Relaxed structures: MgFe6As4

In MgFe6As4, every Fe atom was replaced by Co or Ni. Each began in the structure of MgFe6As4, and the atoms and the lattice relaxed within its symmetry.

MgCo6As4 (P-6m2), relaxed in BEEF-vdW (VASP):
{"group": "P-6m2", "cell": {"a": 6.887, "c": 3.505}, "sites": [["As", "1c", "1/3", "2/3", 0], ["As", "3k", 0.3712, 0.1856, 0.5], ["Co", "3j", 0.5356, 0.0712, 0], ["Co", "3k", 0.2002, 0.4003, 0.5], ["Mg", "1a", 0, 0, 0]]}

MgNi6As4 (P-6m2), relaxed in BEEF-vdW (VASP):
{"group": "P-6m2", "cell": {"a": 6.995, "c": 3.611}, "sites": [["As", "1c", "1/3", "2/3", 0], ["As", "3k", 0.3661, 0.183, 0.5], ["Mg", "1a", 0, 0, 0], ["Ni", "3j", 0.5374, 0.0748, 0], ["Ni", "3k", 0.1999, 0.3998, 0.5]]}
